Sc3GeN (Pm-3m)

The starting structure is a calculated one from the Alexandria database (agm002224349).

Structure relaxed by r2SCAN in our DFT code. Relaxed separately: the hybrid HSE06 (our DFT code), PBEsol (Quantum ESPRESSO) and the machine-learned potential PET-OMat-S.

Computing times, on virtual CPUs of a shared AMD EPYC server
Method | k-points | One run
r2SCAN (our DFT code) | 9×9×9 | 19 s on 1 CPU
r2SCAN (VASP) | 9×9×9 | not given
PBEsol (Quantum ESPRESSO) | 9×9×9 | not given
r2SCAN+SOC (our DFT code) | 9×9×9 | 29 s on 1 CPU
HSE06 (our DFT code) | 7×7×7 | 39 s on 2 CPUs
HSE12 (our DFT code) | 7×7×7 | 40 s on 2 CPUs
PET-OMat-S | n/a | under 1 s on 1 CPU
One run is the wall time to compute the 5-atom cell from scratch, at fixed geometry with those k-points, plus any analysis of its bands, orbitals and charges, which differs between methods.

A machine-learned potential finds that this structure, once disturbed, distorts and gains at least 15 meV per atom. HSE06 tends to make a metal's bands too wide and its moments too large, so a GGA is often nearer to measurement. The density of states is a broadened average over interpolated bands, and can be 20% or more from the value at the Fermi level itself.

The crystal is cubic (Pm-3m). Its primitive cell in extended XYZ format, in Å:
5
Lattice="4.3475 0 0 0 4.3475 0 0 0 4.3475" pbc="T T T"
N 2.174 2.174 2.174
Sc 0 2.174 2.174
Sc 2.174 0 2.174
Sc 2.174 2.174 0
Ge 0 0 0

Property | r2SCAN | HSE06 | PBEsol | PET-OMat-S
Formation energy (eV/atom) | −1.309 | −1.239 | −1.299 | −1.182
Volume per atom (Å³) | 16.43 | 16.34 | 16.02 | 16.72
Bulk modulus (GPa) | n/a | 125 | n/a | 107
Density of states at E_F (states/eV per atom) | 0.56 | 0.46 | 0.57 | n/a
Shear modulus (GPa) | n/a | 90 | n/a | 69
Debye temperature from elasticity (K) | n/a | 579 | n/a | 512
Highest phonon at Γ (cm⁻¹) | n/a | 549 | 556 | 524

It has no band gap in r2SCAN, and the states at the Fermi level are mainly Sc d. It has none in HSE06 or HSE12 either.

At 0 K, PBEsol finds no imaginary vibration at the zone centre, though PET-OMat-S finds it unstable, with imaginary vibration in a supercell of 40 atoms (down to 96i cm⁻¹).